Relaxed structures: Ba2AlBi5

In Ba2AlBi5, every Al atom was replaced by In or Sn. Each began in the structure of Ba2AlBi5, and the atoms and the lattice relaxed within its symmetry.

Ba2AlBi5 (I4mm), relaxed in r2SCAN:
{"group": "I4mm", "cell": {"a": 7.093, "c": 10.907}, "sites": [["Al", "2a", 0, 0, 0.9074], ["Ba", "4b", 0, 0.5, 0.4989], ["Bi", "2a", 0, 0, 0.4678], ["Bi", "8c", 0.2421, 0.2421, 0.7481]]}

Ba2InBi5 (I4mm), relaxed in HSE06:
{"group": "I4mm", "cell": {"a": 7.251, "c": 10.384}, "sites": [["Ba", "4b", 0, 0.5, 0.4893], ["Bi", "2a", 0, 0, 0.5293], ["Bi", "8c", 0.2296, 0.2296, 0.2373], ["In", "2a", 0, 0, 0.9081]]}

Ba2SnBi5 (I4mm), unstable to distortion according to a learned potential, relaxed in r2SCAN:
{"group": "I4mm", "cell": {"a": 7.191, "c": 10.785}, "sites": [["Ba", "4b", 0, 0.5, 0.4946], ["Bi", "2a", 0, 0, 0.4942], ["Bi", "8c", 0.2436, 0.2436, 0.2438], ["Sn", "2a", 0, 0, 0.9067]]}

Ba2SnBi5 (I4mm), unstable to distortion according to a learned potential, relaxed in HSE06:
{"group": "I4mm", "cell": {"a": 7.183, "c": 10.6}, "sites": [["Ba", "4b", 0, 0.5, 0.4935], ["Bi", "2a", 0, 0, 0.4987], ["Bi", "8c", 0.2419, 0.2419, 0.2429], ["Sn", "2a", 0, 0, 0.9082]]}

Ba2SnBi5 (I4mm), unstable to distortion according to a learned potential, relaxed in HISS:
{"group": "I4mm", "cell": {"a": 7.163, "c": 10.638}, "sites": [["Ba", "4b", 0, 0.5, 0.4942], ["Bi", "2a", 0, 0, 0.4981], ["Bi", "8c", 0.2419, 0.2419, 0.2435], ["Sn", "2a", 0, 0, 0.9049]]}

Ba2SnBi5 (I4mm), held on the lattice of Ba2AlBi5, relaxed in PBEsol:
{"group": "I4mm", "cell": {"a": 6.996, "c": 10.476}, "sites": [["Ba", "4b", 0, 0.5, 0.4916], ["Bi", "2a", 0, 0, 0.4954], ["Bi", "8c", 0.2443, 0.2443, 0.2405], ["Sn", "2a", 0, 0, 0.9246]]}

Ba2SnBi5 (I4mm), held on the lattice of Ba2AlBi5, relaxed in r2SCAN:
{"group": "I4mm", "cell": {"a": 7.092, "c": 10.909}, "sites": [["Ba", "4b", 0, 0.5, 0.4947], ["Bi", "2a", 0, 0, 0.4957], ["Bi", "8c", 0.2432, 0.2432, 0.2435], ["Sn", "2a", 0, 0, 0.9064]]}

Ba2SnBi5 (I4mm), held on the lattice of Ba2AlBi5, relaxed in HSE06:
{"group": "I4mm", "cell": {"a": 7.299, "c": 10.369}, "sites": [["Ba", "4b", 0, 0.5, 0.4932], ["Bi", "2a", 0, 0, 0.4943], ["Bi", "8c", 0.2438, 0.2438, 0.2431], ["Sn", "2a", 0, 0, 0.912]]}

Ba2SnBi5 (I4mm), held on the lattice of Ba2AlBi5, relaxed in HISS:
{"group": "I4mm", "cell": {"a": 7.299, "c": 10.402}, "sites": [["Ba", "4b", 0, 0.5, 0.4944], ["Bi", "2a", 0, 0, 0.49], ["Bi", "8c", 0.2451, 0.2451, 0.2443], ["Sn", "2a", 0, 0, 0.9095]]}
